Relaxed structures: W2MoGe2Si4

One point defect at a time was put into W2MoGe2Si4: Ge-on-Si antisite (next to 1 Ge, 3 Mo, 4 Si and 2 W); Ge vacancy. The perfect cell has 27 atoms. Its lattice was held, and the atoms relaxed.

A neutral Ge-on-Si antisite (next to 1 Ge, 3 Mo, 4 Si and 2 W) in W2MoGe2Si4 (Fmm2), 27-atom cell, relaxed in r2SCAN:
27
Lattice="0 -3.9658 6.8885 0 3.9658 6.8885 -6.8956 3.9658 0" pbc="T T T"
W -6.895 3.964 0.032
Mo -2.299 0.025 2.267
Si -0.003 1.291 2.27
Si -6.867 2.688 2.272
Mo -4.61 3.956 2.266
Ge -2.299 -1.308 4.617
Ge -2.299 1.315 4.587
Ge -4.599 2.647 4.591
W -6.895 3.964 4.588
W -2.299 3.957 4.604
Ge -4.595 5.278 4.588
Si -4.6 -1.295 6.914
W -2.299 -0.012 6.909
Si -4.596 1.288 6.917
Si -0.002 1.288 6.917
Si -6.893 2.671 6.914
Si -2.299 2.687 6.89
W -4.598 3.964 6.92
Si -2.299 5.259 6.919
Si -2.299 -1.308 9.157
Ge -2.299 1.313 9.165
Si -4.626 2.688 9.16
Mo -6.883 3.956 9.155
Si -4.594 5.256 9.159
Ge -0.002 1.312 11.476
Ge -6.894 2.647 11.48
W -4.598 3.964 11.477

A neutral Ge-on-Si antisite (next to 1 Ge, 3 Mo, 4 Si and 2 W) in W2MoGe2Si4 (Fmm2), 27-atom cell, relaxed in PBEsol:
27
Lattice="0 -3.9678 6.8616 0 3.9678 6.8616 -6.8692 3.9678 0" pbc="T T T"
W -6.868 3.966 0.031
Mo -2.29 0.025 2.259
Si -0.003 1.295 2.264
Si -6.842 2.684 2.265
Mo -4.592 3.958 2.258
Ge -2.29 -1.31 4.595
W 0.001 -0.002 4.57
Ge -2.29 1.317 4.568
Ge -4.581 2.647 4.572
W -2.29 3.959 4.586
Ge -4.578 5.282 4.568
Si -4.582 -1.299 6.886
W -2.29 -0.011 6.881
Si -4.578 1.293 6.89
Si -0.002 1.293 6.89
Si -6.867 2.669 6.886
Si -2.29 2.684 6.864
W -4.58 3.966 6.893
Si -2.29 5.265 6.891
Si -2.29 -1.311 9.124
Ge -2.29 1.317 9.131
Si -4.607 2.684 9.126
Mo -6.857 3.958 9.12
Si -4.577 5.263 9.125
Ge -0.002 1.314 11.43
Ge -6.867 2.647 11.434
W -4.58 3.966 11.432

A neutral Ge vacancy in W2MoGe2Si4 (Fmm2), 27-atom cell, relaxed in r2SCAN:
26
Lattice="0 -3.9658 6.8885 0 3.9658 6.8885 -6.8956 3.9658 0" pbc="T T T"
Si -4.589 2.656 0.028
W 0 -0.027 0.099
Si 0 -1.324 2.36
Ge -2.122 -1.388 4.588
W -4.511 -0.032 4.594
W 0 0.103 4.591
Ge -2.293 1.338 4.589
Ge -4.774 2.577 4.588
W -2.385 3.934 4.594
Si 0 -1.327 6.833
W -2.313 -0.001 6.924
Si -4.646 1.284 6.874
Si 0 1.324 6.894
Si -2.307 2.656 6.917
W -4.583 3.965 6.924
Si -2.25 5.25 6.874
Mo -4.582 0.001 9.149
Mo 0 -0.028 9.083
Mo -2.314 3.967 9.149
Si 0 -2.642 9.184
Si -2.308 -1.306 9.161
Si -2.251 1.28 9.202
Si -4.587 2.66 9.161
Si -4.645 5.246 9.202
Ge 0 -1.096 11.478
Ge -4.603 1.338 11.477

A neutral Ge vacancy in W2MoGe2Si4 (Fmm2), 27-atom cell, relaxed in PBEsol:
26
Lattice="0 -3.9678 6.8616 0 3.9678 6.8616 -6.8692 3.9678 0" pbc="T T T"
Si -4.572 2.655 0.027
W 0 -0.025 0.096
Si 0 -1.333 2.363
Ge -2.106 -1.394 4.569
W -4.495 -0.031 4.576
W 0 0.104 4.572
Ge -2.286 1.34 4.57
Ge -4.763 2.574 4.569
W -2.374 3.936 4.576
Si 0 -1.335 6.794
W -2.302 0 6.896
Si -4.622 1.288 6.851
Si 0 1.329 6.868
Si -2.298 2.655 6.889
W -4.567 3.967 6.896
Si -2.247 5.255 6.851
Mo 0 -0.026 9.05
Si 0 -2.638 9.148
Si -2.299 -1.31 9.127
Mo -4.566 0.002 9.114
Si -4.57 2.658 9.127
Mo -2.303 3.969 9.114
Si -2.248 1.284 9.162
Si -4.621 5.252 9.162
Ge 0 -1.092 11.431
Ge -4.584 1.34 11.431
